HfSe2I2 (P-1)

This crystal was derived from ZrSe2I2 (P-1) by replacing Zr by Hf.

How was it computed?
VASP relaxed the cell in HSE06+D3, with PBE PAW potentials (Se, I_GW, Hf_pv), a 450 eV cutoff, Gaussian smearing of 0.02 eV, 25% exact exchange screened at 0.2 1/Å, and energies, forces and stresses corrected to twice the k-points along each axis by r2SCAN's change. A copy was also relaxed with r2SCAN+D3(BJ) (VASP) and the machine-learned potential PET-OMat-S+D3(BJ).

Computing times, on virtual CPUs of a shared Intel Xeon server
Method | k-points | One run
HSE06+D3 (VASP) | 2×2×2 | not given
r2SCAN+D3(BJ) (VASP) | 4×4×4 | not given
GLLB-SC (GPAW) | 4×4×4 | 6.5 min on 2 CPUs
DSH (VASP) | 2×2×2 | not given
PET-OMat-S+D3(BJ) | n/a | under 1 s on 1 CPU
One run is the wall time to compute the 10-atom cell from scratch, at fixed geometry with those k-points, plus any analysis of its bands, orbitals and charges, which differs between methods. One run of DSH (VASP) leaves out the run for its permittivity. Semilocal runs correct the energies, forces and stresses of HSE06+D3 (VASP) for a coarse k-mesh, and a single run's time leaves them out.

Spin-orbit coupling is left out of the properties listed below, though the crystal holds I. The formation energy's elemental references include the I2 molecule. HSE06+D3 (VASP): In tests on layered crystals, this functional mostly had a layer's own lattice within 1%, but put the layers 2 to 3% too far apart. The HSE06+D3 k-mesh is coarse, which can put its gap about 0.05 eV off.

Where are the atoms?
{"space_group": "P-1 (No. 2)", "abc_angstrom": [7.259, 7.289, 7.958], "angles": [66.46, 68.08, 60.24], "sites": [["Se", "2i", 0.0668, 0.5907, 0.7004], ["Se", "2i", 0.2411, 0.4667, 0.1062], ["Hf", "2i", 0.1336, 0.2296, 0.0012], ["I", "2i", 0.8239, 0.0122, 0.2378], ["I", "2i", 0.4122, 0.8396, 0.2375]]}

What does the calculation predict?
Method | Band gap (eV) | Formation energy (eV/atom) | Volume per atom (Å³) | Bulk modulus (GPa)
HSE06+D3 | 2.09 | n/a | 32.69 | n/a
r2SCAN+D3(BJ) | 1.51 | −1.121 | 31.99 | n/a
PET-OMat-S+D3(BJ) | n/a | −1.030 | 30.58 | 20

In HSE06+D3 the gap is indirect. BEEF-vdW in the program VASP disagrees on the volume per atom, giving 35.27 Å³.

What is known of its stability?
At 0 K, PET-OMat-S+D3(BJ) finds no imaginary vibration in a supercell of 80 atoms.